Relaxed structures: In2Ga3AlAs6

One point defect at a time was put into In2Ga3AlAs6: As vacancy (site 6 of 6); Ga-on-In antisite (site 1 of 2); In vacancy (site 2 of 2). The perfect cell has 36 atoms. Its lattice was held, and the atoms relaxed.

In2Ga3AlAs6 (Cm), relaxed in PBEsol:
{"group": "Cm", "cell": {"a": 15.239, "b": 4.091, "c": 9.785, "beta": 105.9}, "sites": [["Al", "2a", 0.2754, 0, 0.0575], ["As", "2a", 0.0187, 0, 0.6452], ["As", "2a", 0.0649, 0, 0.2526], ["As", "2a", 0.1787, 0.5, 0.988], ["As", "2a", 0.2306, 0.5, 0.605], ["As", "2a", 0.3537, 0, 0.3157], ["As", "2a", 0.4023, 0, 0.9454], ["Ga", "2a", 0.0545, 0.5, 0.1093], ["Ga", "2a", 0.1101, 0.5, 0.7255], ["Ga", "2a", 0.4478, 0.5, 0.3835], ["In", "2a", 0.2224, 0, 0.4417], ["In", "2a", 0.3919, 0.5, 0.7798]]}

A neutral As vacancy (site 6 of 6) in In2Ga3AlAs6 (Cm), 36-atom cell, relaxed in PBEsol:
35
Lattice="-7.6195 -6.1363 0.0105 7.6195 -6.1363 -0.0105 -2.6682 0 9.4139" pbc="T T T"
Al -3.517 -6.136 0.527
Al 4.057 -8.202 0.606
Al 4.057 -4.07 0.606
Ga 0.855 -6.136 0.681
Ga 0.547 -10.223 1.036
Ga 0.547 -2.05 1.036
As 0.4 -8.091 2.255
As 0.4 -4.181 2.255
As -7.292 -6.136 2.385
As -3.073 -10.231 3.036
As -3.051 -6.136 2.954
As -3.073 -2.041 3.036
Ga -1.744 -8.142 3.571
Ga 5.822 -6.136 3.61
Ga -1.744 -4.131 3.571
In -5.385 -6.136 4.148
In 2.16 -8.119 4.192
In 2.16 -4.154 4.192
As -5.766 -8.187 5.663
As -5.766 -4.086 5.663
As 1.721 -6.136 5.833
As -1.45 -8.166 6.093
As -9.082 -6.136 6.102
As -1.45 -4.107 6.093
Ga -0.289 -10.217 6.82
Ga -0.289 -2.056 6.82
Ga -0.43 -6.136 7.216
In -3.779 -8.209 7.302
In 3.841 -6.136 7.31
In -3.779 -4.064 7.302
As -4.039 -10.234 8.92
As -3.961 -6.136 8.855
As -4.039 -2.039 8.92
As -7.529 -8.192 9.297
As -7.529 -4.081 9.297

A neutral Ga-on-In antisite (site 1 of 2) in In2Ga3AlAs6 (Cm), 36-atom cell, relaxed in PBEsol:
36
Lattice="-7.6195 -6.1363 0.0105 7.6195 -6.1363 -0.0105 -2.6682 0 9.4139" pbc="T T T"
Al 4.074 -8.167 0.511
Al -3.571 -6.136 0.544
Al 4.074 -4.106 0.511
Ga 0.536 -10.242 1.016
Ga 0.54 -6.136 1.027
Ga 0.536 -2.031 1.016
As 0.315 -8.184 2.374
As -7.324 -6.136 2.407
As 0.315 -4.089 2.374
As -3.073 -10.223 2.964
As -3.07 -6.136 2.973
As -3.073 -2.05 2.964
Ga -1.818 -8.182 3.612
Ga 5.772 -6.136 3.636
Ga -1.818 -4.09 3.612
In 2.213 -8.176 4.171
In -5.406 -6.136 4.159
In 2.213 -4.096 4.171
As -5.747 -8.171 5.705
As -5.747 -4.101 5.705
As 2.013 -6.136 5.771
As -1.428 -8.17 6.073
As -1.428 -4.102 6.073
As -9.185 -6.136 6.153
Ga -0.295 -10.243 6.836
Ga -0.209 -6.136 6.826
Ga -0.295 -2.03 6.836
In -3.735 -8.195 7.335
In -3.735 -4.077 7.335
Ga 3.879 -6.136 7.351
As -3.983 -10.322 8.821
As -3.983 -1.951 8.821
As -4.007 -6.136 8.896
As -7.52 -8.187 9.31
As 0.089 -6.136 9.298
As -7.52 -4.085 9.31

A neutral In vacancy (site 2 of 2) in In2Ga3AlAs6 (Cm), 36-atom cell, relaxed in PBEsol:
35
Lattice="-7.6195 -6.1363 0.0105 7.6195 -6.1363 -0.0105 -2.6682 0 9.4139" pbc="T T T"
Al -3.586 -6.118 0.563
Al 4.033 -4.109 0.552
Al 4.073 -8.182 0.669
Ga 0.604 -2.045 1.036
Ga 0.572 -10.198 1.067
Ga 0.572 -6.165 1.067
As -7.3 -6.133 2.398
As 0.319 -4.094 2.388
As 0.454 -8.182 2.55
As -3.06 -10.252 2.993
As -3.06 -6.112 2.993
As -3.346 -2.045 3.156
Ga -1.792 -8.182 3.623
Ga 5.75 -6.24 3.57
Ga -1.87 -3.988 3.581
In -5.404 -5.965 4.206
In 2.215 -4.262 4.196
As 1.89 -6.619 5.484
As -5.729 -3.608 5.494
As -5.727 -8.182 5.655
As -1.492 -8.182 6.098
As -9.035 -6.115 6.069
As -1.415 -4.112 6.059
Ga -0.173 -10.183 6.787
Ga -0.173 -6.18 6.787
Ga -0.264 -2.045 6.815
In 3.832 -6.182 7.246
In -3.788 -4.045 7.256
In -3.78 -8.182 7.363
As -4.017 -10.256 8.9
As -4.017 -6.107 8.9
As -3.998 -2.045 8.939
As -7.5 -8.182 9.296
As 0.108 -6.163 9.29
As -7.511 -4.064 9.3
